Relaxed structures: Mg2SeTe

Biaxial strain was applied to Mg2SeTe in the (100) plane. Positive strain is tensile. Indices refer to the conventional cell of the ordered crystal (I-42d). The atoms and the rest of the lattice relaxed, so that the only stress is the imposed one.

Mg2SeTe (I-42d), relaxed in WC (Quantum ESPRESSO):
{"group": "I-42d", "cell": {"a": 6.198, "c": 12.339}, "sites": [["Mg", "8d", 0.2226, 0.75, 0.625], ["Se", "4b", 0, 0, 0.5], ["Te", "4a", 0, 0, 0]]}

Mg2SeTe (I-42d), -1.5% biaxial strain in the (100) plane, relaxed in r2SCAN (VASP):
{"group": "I2_12_12_1", "cell": {"a": 6.11, "b": 6.325, "c": 12.17}, "sites": [["Mg", "4a", 0.2219, 0.5, 0.25], ["Mg", "4b", 0.25, 0.0265, 0], ["Se", "4c", 0, 0.25, 0.1248], ["Te", "4c", 0, 0.25, 0.6252]]}

Mg2SeTe (I-42d), -1.5% biaxial strain in the (100) plane, relaxed in PBEsol (VASP):
{"group": "I2_12_12_1", "cell": {"a": 6.1, "b": 6.321, "c": 12.139}, "sites": [["Mg", "4a", 0.2219, 0.5, 0.25], ["Mg", "4b", 0.25, 0.0264, 0], ["Se", "4c", 0, 0.25, 0.1249], ["Te", "4c", 0, 0.25, 0.6252]]}

Mg2SeTe (I-42d), -0.75% biaxial strain in the (100) plane, relaxed in r2SCAN (VASP):
{"group": "I2_12_12_1", "cell": {"a": 6.157, "b": 6.265, "c": 12.262}, "sites": [["Mg", "4a", 0.2223, 0.5, 0.25], ["Mg", "4b", 0.25, 0.0269, 0], ["Se", "4c", 0, 0.25, 0.1249], ["Te", "4c", 0, 0.25, 0.6251]]}

Mg2SeTe (I-42d), -0.75% biaxial strain in the (100) plane, relaxed in PBEsol (VASP):
{"group": "I2_12_12_1", "cell": {"a": 6.147, "b": 6.258, "c": 12.231}, "sites": [["Mg", "4a", 0.2223, 0.5, 0.25], ["Mg", "4b", 0.25, 0.0268, 0], ["Se", "4c", 0, 0.25, 0.1249], ["Te", "4c", 0, 0.25, 0.6251]]}

Mg2SeTe (I-42d), +0.75% biaxial strain in the (100) plane, relaxed in r2SCAN (VASP):
{"group": "I2_12_12_1", "cell": {"a": 6.14, "b": 6.25, "c": 12.448}, "sites": [["Mg", "4a", 0.2222, 0, 0.25], ["Mg", "4b", 0.25, 0.473, 0], ["Se", "4c", 0, 0.25, 0.1249], ["Te", "4c", 0, 0.25, 0.6251]]}

Mg2SeTe (I-42d), +0.75% biaxial strain in the (100) plane, relaxed in PBEsol (VASP):
{"group": "I2_12_12_1", "cell": {"a": 6.126, "b": 6.24, "c": 12.416}, "sites": [["Mg", "4a", 0.2223, 0, 0.25], ["Mg", "4b", 0.25, 0.4731, 0], ["Se", "4c", 0, 0.25, 0.1249], ["Te", "4c", 0, 0.25, 0.6251]]}

Mg2SeTe (I-42d), +1.5% biaxial strain in the (100) plane, relaxed in r2SCAN (VASP):
{"group": "I2_12_12_1", "cell": {"a": 6.074, "b": 6.296, "c": 12.54}, "sites": [["Mg", "4a", 0.2217, 0, 0.25], ["Mg", "4b", 0.25, 0.4734, 0], ["Se", "4c", 0, 0.25, 0.1248], ["Te", "4c", 0, 0.25, 0.6252]]}

Mg2SeTe (I-42d), +1.5% biaxial strain in the (100) plane, relaxed in PBEsol (VASP):
{"group": "I2_12_12_1", "cell": {"a": 6.057, "b": 6.286, "c": 12.508}, "sites": [["Mg", "4a", 0.2217, 0, 0.25], ["Mg", "4b", 0.25, 0.4735, 0], ["Se", "4c", 0, 0.25, 0.1248], ["Te", "4c", 0, 0.25, 0.6252]]}

Mg2SeTe (I-42d), +1.5% biaxial strain in the (100) plane, relaxed in WC (Quantum ESPRESSO):
{"group": "I2_12_12_1", "cell": {"a": 6.062, "b": 6.291, "c": 12.524}, "sites": [["Mg", "4a", 0.2214, 0, 0.25], ["Mg", "4b", 0.25, 0.4734, 0], ["Se", "4c", 0, 0.25, 0.1248], ["Te", "4c", 0, 0.25, 0.6252]]}

Mg2SeTe (I-42d), +1.5% biaxial strain in the (100) plane, other dimensions held, relaxed in r2SCAN (VASP):
{"group": "I2_12_12_1", "cell": {"a": 6.203, "b": 6.296, "c": 12.54}, "sites": [["Mg", "4a", 0.2226, 0, 0.25], ["Mg", "4b", 0.25, 0.4732, 0], ["Se", "4c", 0, 0.25, 0.1249], ["Te", "4c", 0, 0.25, 0.6251]]}

Mg2SeTe (I-42d), +1.5% biaxial strain in the (100) plane, other dimensions held, relaxed in PBEsol (VASP):
{"group": "I2_12_12_1", "cell": {"a": 6.193, "b": 6.286, "c": 12.508}, "sites": [["Mg", "4a", 0.2226, 0, 0.25], ["Mg", "4b", 0.25, 0.4733, 0], ["Se", "4c", 0, 0.25, 0.1249], ["Te", "4c", 0, 0.25, 0.6251]]}
